Relaxed structures: WMoN2

In WMoN2, every W atom was replaced by Cr, Zr or Nb. Each began in the structure of WMoN2, and the atoms and the lattice relaxed within its symmetry.

CrMoN2 (P3m1), spin-polarized, relaxed in PBEsol (VASP):
{"group": "P3m1", "cell": {"a": 2.995, "c": 5.584}, "sites": [["Cr", "1c", "2/3", "1/3", 0.3799], ["Mo", "1a", 0, 0, 0.8387], ["N", "1a", 0, 0, 0.4846], ["N", "1c", "2/3", "1/3", 0.0469]]}

ZrMoN2 (P3m1), relaxed in PBEsol (VASP):
{"group": "P3m1", "cell": {"a": 3.203, "c": 5.959}, "sites": [["Mo", "1a", 0, 0, 0.8527], ["N", "1a", 0, 0, 0.5276], ["N", "1c", "2/3", "1/3", 0.0113], ["Zr", "1c", "2/3", "1/3", 0.3584]]}

NbMoN2 (P3m1), unstable to distortion according to a learned potential, relaxed in PBEsol (VASP):
{"group": "P3m1", "cell": {"a": 3.085, "c": 5.967}, "sites": [["Mo", "1a", 0, 0, 0.8517], ["N", "1a", 0, 0, 0.5275], ["N", "1c", "2/3", "1/3", 0.0201], ["Nb", "1c", "2/3", "1/3", 0.3507]]}

CrMoN2 (P3m1), held on the lattice of WMoN2, spin-polarized, relaxed in PBEsol (VASP):
{"group": "P3m1", "cell": {"a": 2.906, "c": 6.321}, "sites": [["Cr", "1c", "2/3", "1/3", 0.3623], ["Mo", "1a", 0, 0, 0.8442], ["N", "1a", 0, 0, 0.4965], ["N", "1c", "2/3", "1/3", 0.0469]]}
